Relaxed structures: InGa3O6

In InGa3O6, every Ga atom was replaced by Al or Sc. Each began in the structure of InGa3O6, and the atoms and the lattice relaxed within its symmetry.

InGa3O6 (R-3), relaxed in PBEsol (VASP):
{"group": "R-3", "cell": {"a": 5.133, "c": 27.508}, "sites": [["Ga", "6c", 0, 0, 0.0699], ["Ga", "6c", 0, 0, 0.1758], ["Ga", "6c", 0, 0, 0.3223], ["In", "6c", 0, 0, 0.4299], ["O", "18f", 0.0016, 0.6897, 0.6269], ["O", "18f", 0.0279, 0.3045, 0.8746]]}

InAl3O6 (R-3), relaxed in PBEsol (VASP):
{"group": "R-3", "cell": {"a": 4.963, "c": 26.906}, "sites": [["Al", "6c", 0, 0, 0.0704], ["Al", "6c", 0, 0, 0.174], ["Al", "6c", 0, 0, 0.3249], ["In", "6c", 0, 0, 0.4304], ["O", "18f", 0.0028, 0.684, 0.6277], ["O", "18f", 0.0254, 0.399, 0.5409]]}

InSc3O6 (R-3), relaxed in PBEsol (VASP):
{"group": "R-3", "cell": {"a": 5.365, "c": 28.622}, "sites": [["In", "6c", 0, 0, 0.4289], ["O", "18f", 0.001, 0.6966, 0.6259], ["O", "18f", 0.0109, 0.2991, 0.8747], ["Sc", "6c", 0, 0, 0.0715], ["Sc", "6c", 0, 0, 0.1777], ["Sc", "6c", 0, 0, 0.3226]]}

InAl3O6 (R-3), held on the lattice of InGa3O6, relaxed in PBEsol (VASP):
{"group": "R-3", "cell": {"a": 5.134, "c": 27.509}, "sites": [["Al", "6c", 0, 0, 0.0703], ["Al", "6c", 0, 0, 0.1739], ["Al", "6c", 0, 0, 0.3242], ["In", "6c", 0, 0, 0.4303], ["O", "18f", 0.0027, 0.6843, 0.6276], ["O", "18f", 0.0277, 0.3965, 0.5405]]}
